Relaxed structures: Tl8Al

In Tl8Al, a fraction x of the Al atoms was replaced by Ga. Every composition used one cell of 18 atoms with 2 of these sites, and the atoms and the lattice relaxed.

Tl8Al (C2/m), relaxed in PBEsol:
{"group": "C2/m", "cell": {"a": 11.845, "b": 11.541, "c": 3.817, "beta": 108.54}, "sites": [["Al", "2a", 0, 0, 0], ["Tl", "4g", 0, 0.3292, 0], ["Tl", "4i", 0.1644, 0.5, 0.6641], ["Tl", "8j", 0.1602, 0.1572, 0.6603]]}

Tl8Al (C2/m), relaxed in r2SCAN:
{"group": "C2/m", "cell": {"a": 12.061, "b": 11.749, "c": 3.873, "beta": 108.49}, "sites": [["Al", "2a", 0, 0, 0], ["Tl", "4g", 0, 0.3287, 0], ["Tl", "4i", 0.1646, 0.5, 0.6642], ["Tl", "8j", 0.1585, 0.1554, 0.6585]]}

Tl8Al (C2/m), relaxed in HSE06:
{"group": "C2/m", "cell": {"a": 12.047, "b": 11.774, "c": 3.883, "beta": 108.5}, "sites": [["Al", "2a", 0, 0, 0], ["Tl", "4g", 0, 0.3281, 0], ["Tl", "4i", 0.1639, 0.5, 0.6639], ["Tl", "8j", 0.1595, 0.1557, 0.6593]]}

Tl16AlGa (C2/m), relaxed in r2SCAN:
{"group": "C2/m", "cell": {"a": 12.043, "b": 11.742, "c": 7.776, "beta": 108.72}, "sites": [["Al", "2c", 0, 0, 0.5], ["Ga", "2a", 0, 0, 0], ["Tl", "4g", 0, 0.3236, 0], ["Tl", "4h", 0, 0.3339, 0.5], ["Tl", "4i", 0.1601, 0.5, 0.3231], ["Tl", "4i", 0.1687, 0.5, 0.8399], ["Tl", "8j", 0.158, 0.1571, 0.8231], ["Tl", "8j", 0.1605, 0.1549, 0.3363]]}

Tl16AlGa (C2/m), relaxed in HSE06:
{"group": "C2/m", "cell": {"a": 12.044, "b": 11.769, "c": 7.793, "beta": 108.7}, "sites": [["Al", "2c", 0, 0, 0.5], ["Ga", "2a", 0, 0, 0], ["Tl", "4g", 0, 0.3243, 0], ["Tl", "4h", 0, 0.3329, 0.5], ["Tl", "4i", 0.1606, 0.5, 0.3247], ["Tl", "4i", 0.1677, 0.5, 0.8385], ["Tl", "8j", 0.1593, 0.1577, 0.8241], ["Tl", "8j", 0.161, 0.1556, 0.3361]]}

Tl8Ga (C2/m), relaxed in PBEsol:
{"group": "C2/m", "cell": {"a": 11.828, "b": 11.551, "c": 3.826, "beta": 108.7}, "sites": [["Ga", "2a", 0, 0, 0], ["Tl", "4g", 0, 0.3298, 0], ["Tl", "4i", 0.1647, 0.5, 0.6643], ["Tl", "8j", 0.1606, 0.158, 0.6609]]}

Tl8Ga (C2/m), relaxed in r2SCAN:
{"group": "C2/m", "cell": {"a": 12.032, "b": 11.75, "c": 3.887, "beta": 108.73}, "sites": [["Ga", "2a", 0, 0, 0], ["Tl", "4g", 0, 0.3295, 0], ["Tl", "4i", 0.1647, 0.5, 0.6642], ["Tl", "8j", 0.1594, 0.1566, 0.6596]]}

Tl8Ga (C2/m), relaxed in HSE06:
{"group": "C2/m", "cell": {"a": 12.039, "b": 11.779, "c": 3.899, "beta": 108.7}, "sites": [["Ga", "2a", 0, 0, 0], ["Tl", "4g", 0, 0.3293, 0], ["Tl", "4i", 0.1643, 0.5, 0.6639], ["Tl", "8j", 0.1605, 0.1574, 0.6607]]}
